Relaxed structures: Sn3N4

Films of Sn3N4 with (0001) faces were cut to different thicknesses. Each has the bulk's composition, and bare surfaces. The in-plane lattice was held at the bulk's, and all atoms relaxed.

The (0001) surface of Sn3N4 (P63/m), 3.4 Å film, relaxed in PBEsol (Quantum ESPRESSO):
14
Lattice="8.853 0 0 -4.4265 7.6669 0 0 0 14.7174" pbc="T T F"
N 4.427 2.556 5.847
N -0.984 3.418 6.643
N 1.958 5.106 6.643
N -0.975 6.81 6.643
Sn 3.454 1.112 7.036
Sn 6.163 2.435 7.036
Sn 3.663 4.119 7.036
Sn 0.764 3.548 7.682
Sn -1.736 5.232 7.682
Sn 0.972 6.555 7.682
N 5.401 0.857 8.074
N 2.468 2.561 8.074
N 5.41 4.249 8.074
N 0 5.111 8.87

The (0001) surface of Sn3N4 (P63/m), 5.2 Å film, relaxed in PBEsol (Quantum ESPRESSO):
21
Lattice="8.853 0 0 -4.4265 7.6669 0 0 0 16.4349" pbc="T T F"
N 4.427 2.556 5.814
N -0.708 2.478 6.424
N 2.634 5.815 6.424
N -1.926 7.041 6.424
Sn 3.055 1.221 6.676
Sn 6.268 2.035 6.676
Sn 3.956 4.411 6.676
N 5.439 0.727 8.217
N 2.337 2.594 8.217
Sn 0.164 3.058 8.217
N 5.504 4.347 8.217
N 0 5.111 8.217
Sn -1.861 5.996 8.217
Sn 1.696 6.281 8.217
Sn 3.055 1.221 9.759
Sn 6.268 2.035 9.759
Sn 3.956 4.411 9.759
N -0.708 2.478 10.011
N 2.634 5.815 10.011
N -1.926 7.041 10.011
N 4.427 2.556 10.621

The (0001) surface of Sn3N4 (P63/m), 6.9 Å film, relaxed in r2SCAN (VASP):
28
Lattice="8.8561 0 0 -4.428 7.6696 0 0 0 18.1523" pbc="T T F"
N 4.428 2.557 6.124
N -1.282 2.792 6.386
N 2.651 5.163 6.386
N -1.369 7.384 6.386
Sn 6.106 1.533 6.701
Sn 2.703 1.616 6.701
Sn 4.476 4.521 6.701
Sn -0.273 3.111 8.1
Sn 1.87 5.878 8.1
Sn -1.597 6.351 8.1
N 6.033 0.244 8.25
N 1.623 2.323 8.25
N 5.628 5.102 8.25
N 0 5.113 8.427
N 4.428 2.557 9.725
N -1.2 2.567 9.902
N 2.805 5.347 9.902
N -1.605 7.425 9.902
Sn 6.025 1.319 10.052
Sn 2.558 1.792 10.052
Sn 4.701 4.559 10.052
Sn -0.048 3.149 11.452
Sn -1.677 6.137 11.452
Sn 1.725 6.054 11.452
N 5.797 0.286 11.766
N 1.777 2.506 11.766
N 5.71 4.878 11.766
N 0 5.113 12.028

The (0001) surface of Sn3N4 (P63/m), 6.9 Å film, relaxed in PBEsol (Quantum ESPRESSO):
28
Lattice="8.853 0 0 -4.4265 7.6669 0 0 0 18.1523" pbc="T T F"
N 4.427 2.556 6.058
N -1.396 2.836 6.409
N 2.669 5.04 6.409
N -1.273 7.458 6.409
Sn 6.048 1.478 6.693
Sn 2.682 1.69 6.693
Sn 4.549 4.499 6.693
Sn -0.349 3.118 8.114
Sn 1.901 5.806 8.114
Sn -1.552 6.41 8.114
N 6.05 0.182 8.24
N 1.559 2.336 8.24
N 5.67 5.149 8.24
N 0 5.111 8.501
N 4.427 2.556 9.652
N -1.244 2.518 9.912
N 2.867 5.331 9.912
N -1.624 7.485 9.912
Sn 5.978 1.257 10.039
Sn 2.526 1.861 10.039
Sn 4.775 4.549 10.039
Sn -0.122 3.168 11.459
Sn 1.744 5.977 11.459
Sn -1.622 6.189 11.459
N 5.699 0.209 11.743
N 1.758 2.627 11.743
N 5.822 4.831 11.743
N 0 5.111 12.094

The (0001) surface of Sn3N4 (P63/m), 8.6 Å film, relaxed in PBEsol (Quantum ESPRESSO):
35
Lattice="8.853 0 0 -4.4265 7.6669 0 0 0 19.8698" pbc="T T F"
N 4.427 2.556 6.108
N -1.151 2.591 6.359
N 2.758 5.374 6.359
N -1.607 7.369 6.359
Sn 6.106 1.494 6.67
Sn 2.667 1.632 6.67
Sn 4.506 4.541 6.67
Sn -0.319 3.107 8.145
Sn 1.896 5.837 8.145
Sn -1.577 6.39 8.145
N 5.739 0.191 8.205
N 1.722 2.601 8.205
N 5.818 4.875 8.205
N 0 5.111 8.261
Sn 6.042 1.283 9.935
Sn 2.516 1.793 9.935
N -1.049 2.337 9.935
N 4.427 2.556 9.935
Sn 4.721 4.592 9.935
N 2.927 5.59 9.935
N -1.878 7.407 9.935
N 0 5.111 11.609
N 5.739 0.191 11.665
N 1.722 2.601 11.665
Sn -0.319 3.107 11.724
N 5.818 4.875 11.665
Sn 1.896 5.837 11.724
Sn -1.577 6.39 11.724
Sn 6.106 1.494 13.2
Sn 2.667 1.632 13.2
Sn 4.506 4.541 13.2
N -1.151 2.591 13.511
N 2.758 5.374 13.511
N -1.607 7.369 13.511
N 4.427 2.556 13.761
